Computed properties of Ba9Bi2AsO3 (P-3m1)

Ba9Bi2AsO3 was built from Ba3BiO (Pm-3m) by replacing 33.3% of the Bi by As in an ordered pattern.

r2SCAN: meta-GGA DFT (VASP), gave the structure
PBEsol: plane-wave DFT (VASP), relaxed for itself
MACE-MPA-0: machine-learned potential, relaxed for itself

Computing times, on virtual CPUs of a shared AMD EPYC server
Method | k-points | One run
r2SCAN (VASP) | 5×5×4 | not given
r2SCAN (GPAW) | 5×5×4 | 47 min on 8 CPUs
PBEsol (VASP) | 5×5×4 | not given
SCAN+rVV10 (VASP) | 5×5×4 | not given
MACE-MPA-0 | n/a | 1.2 s on 1 CPU
One run is the wall time to compute the 15-atom cell from scratch, at fixed geometry with those k-points, plus any analysis of its bands, orbitals and charges, which differs between methods.

The density of states is a broadened average over interpolated bands, and can be 20% or more from the value at the Fermi level itself.

The crystal is trigonal (P-3m1). Its primitive cell in extended XYZ format, in Å:
15
Lattice="3.8177 -2.2042 6.2343 3.8177 2.2042 -6.2343 0 8.7939 3.1091" pbc="T T T"
O 3.818 2.189 -1.564
O 3.818 6.605 4.673
O 0 4.397 1.555
Ba 1.909 -1.102 3.117
Ba 5.751 5.543 3.114
Ba 1.885 3.251 -0.005
Ba 3.818 4.367 -3.161
Ba 3.818 0 0
Ba 3.818 4.427 6.271
Ba 1.909 1.102 -3.117
Ba 1.885 5.543 3.114
Ba 5.751 3.251 -0.005
As 0 0 0
Bi 3.818 6.585 -0.01
Bi 3.818 2.209 3.119

Formation energy (eV/atom): r2SCAN gives −1.707, PBEsol gives −1.576, MACE-MPA-0 gives −1.485
Volume per atom (Å³): r2SCAN gives 31.40, PBEsol gives 30.14, MACE-MPA-0 gives 33.86
Bulk modulus (GPa): MACE-MPA-0 gives 29
Density of states within 0.4 eV of E_F (states/eV per atom): r2SCAN gives 0.52, PBEsol gives 0.51

It has no band gap in r2SCAN, and the states at the Fermi level are mainly Ba d.

At 0 K, MACE-MPA-0 finds it unstable, with imaginary vibration at the zone centre (down to 32i cm⁻¹). Its r2SCAN energy of mixing from Ba3BiO and Ba3AsO in the Pm-3m structure is +4 meV/atom.